Relaxed structures: K2Ag8Te3Se3

In K2Ag8Te3Se3, one K atom in 4 (19-fold site) was replaced by Rb, Ba or La. All runs used one cell of 32 atoms, in which the atoms and the lattice relaxed.

Rb substituting for K (19-fold site) in K2Ag8Te3Se3 (Pmm2), 1 in 4, relaxed in PBEsol:
{"group": "Amm2", "cell": {"a": 10.515, "b": 8.614, "c": 17.41}, "sites": [["Ag", "4c", 0.1478, 0, 0.3797], ["Ag", "4c", 0.1539, 0, 0.8807], ["Ag", "4c", 0.1855, 0, 0.6239], ["Ag", "4c", 0.1882, 0, 0.1231], ["Ag", "8f", 0.1653, 0.2498, 0.0045], ["Ag", "8f", 0.1804, 0.2499, 0.7437], ["K", "2b", 0.5, 0, 0.2403], ["K", "2b", 0.5, 0, 0.5076], ["K", "2b", 0.5, 0, 0.7409], ["Rb", "2b", 0.5, 0, 0.0058], ["Se", "2a", 0, 0, 0.0088], ["Se", "2a", 0, 0, 0.5095], ["Se", "8f", 0.3296, 0.2486, 0.6222], ["Te", "2a", 0, 0, 0.242], ["Te", "2a", 0, 0, 0.7447], ["Te", "8f", 0.3208, 0.2471, 0.3759]]}

Ba substituting for K (19-fold site) in K2Ag8Te3Se3 (Pmm2), 1 in 4, relaxed in PBEsol:
{"group": "Amm2", "cell": {"a": 10.592, "b": 8.535, "c": 17.292}, "sites": [["Ag", "4c", 0.1466, 0, 0.8785], ["Ag", "4c", 0.1527, 0, 0.3811], ["Ag", "4c", 0.1853, 0, 0.1246], ["Ag", "4c", 0.1902, 0, 0.6219], ["Ag", "8f", 0.1643, 0.2492, 0.0042], ["Ag", "8f", 0.1822, 0.2493, 0.7439], ["Ba", "2b", 0.5, 0, 0.0087], ["K", "2b", 0.5, 0, 0.2469], ["K", "2b", 0.5, 0, 0.5061], ["K", "2b", 0.5, 0, 0.7387], ["Se", "2a", 0, 0, 0.0099], ["Se", "2a", 0, 0, 0.5101], ["Se", "8f", 0.3343, 0.2471, 0.1207], ["Te", "2a", 0, 0, 0.2442], ["Te", "2a", 0, 0, 0.7398], ["Te", "8f", 0.3234, 0.2469, 0.8771]]}

La substituting for K (19-fold site) in K2Ag8Te3Se3 (Pmm2), 1 in 4, relaxed in PBEsol:
{"group": "Amm2", "cell": {"a": 10.698, "b": 8.386, "c": 16.991}, "sites": [["Ag", "4c", 0.1391, 0, 0.8747], ["Ag", "4c", 0.1752, 0, 0.3816], ["Ag", "4c", 0.1797, 0, 0.1273], ["Ag", "4c", 0.1942, 0, 0.618], ["Ag", "8f", 0.1632, 0.248, 0.0027], ["Ag", "8f", 0.1851, 0.2485, 0.746], ["K", "2b", 0.5, 0, 0.2532], ["K", "2b", 0.5, 0, 0.5048], ["K", "2b", 0.5, 0, 0.7348], ["La", "2b", 0.5, 0, 0.0191], ["Se", "2a", 0, 0, 0.0104], ["Se", "2a", 0, 0, 0.5047], ["Se", "8f", 0.3408, 0.2391, 0.118], ["Te", "2a", 0, 0, 0.2509], ["Te", "2a", 0, 0, 0.7327], ["Te", "8f", 0.3328, 0.2322, 0.8798]]}
